Orthorhombic Pb3HfTi2S9 from first principles

This crystal was derived from Pb3HfTi2O9 (Cmmm; itself made from PbTiO3 by substitution) by replacing O by S.

Method
r2SCAN: meta-GGA DFT (VASP), gave the structure
PBEsol: plane-wave DFT (VASP), relaxed for itself
SevenNet-l3i5: machine-learned potential, relaxed for itself

Computing times, on virtual CPUs of a shared server
Method | k-points | One run
r2SCAN (VASP) | 5×5×6 | 4.2 min on 16 CPUs
PBEsol (VASP) | 5×5×6 | 3.6 min on 12 CPUs
SevenNet-l3i5 | n/a | under 1 s on 1 CPU
One run is the wall time to compute the 15-atom cell from scratch, at fixed geometry with those k-points, plus any analysis of its bands, orbitals and charges, which differs between methods.

A machine-learned potential finds that this structure, once disturbed, distorts and gains at least 91 meV per atom. Spin-orbit coupling is left out of the properties listed below, though the crystal holds Pb. The formation energy's elemental references include the S8 molecule.

Structure
The crystal is orthorhombic (Cmmm). Its primitive cell in POSCAR format:
Pb3HfTi2S9
1.0
3.4293 -10.4981 0
3.4293 10.4981 0
0 0 4.811
S Ti Hf Pb
9 2 1 3
Direct
0.1552 0.3211 0.5
0.6789 0.8448 0.5
0.8267 0.1733 0
0.5 0 0.5
0 0.5 0.5
0.1733 0.8267 0
0.8448 0.6789 0.5
0.3211 0.1552 0.5
0.5 0.5 0
0.8404 0.1596 0.5
0.1596 0.8404 0.5
0.5 0.5 0.5
0 0 0
0.3018 0.6982 0
0.6982 0.3018 0

Stability
At 0 K, SevenNet-l3i5 finds it unstable, with imaginary vibration at the zone centre (down to 107i cm⁻¹).

Properties
Method | Band gap (eV) | Formation energy (eV/atom) | Volume per atom (Å³)
r2SCAN | 0.29 | −1.038 | 23.09
PBEsol | 0.00 | −0.877 | 22.33
SevenNet-l3i5 | n/a | −0.877 | 23.16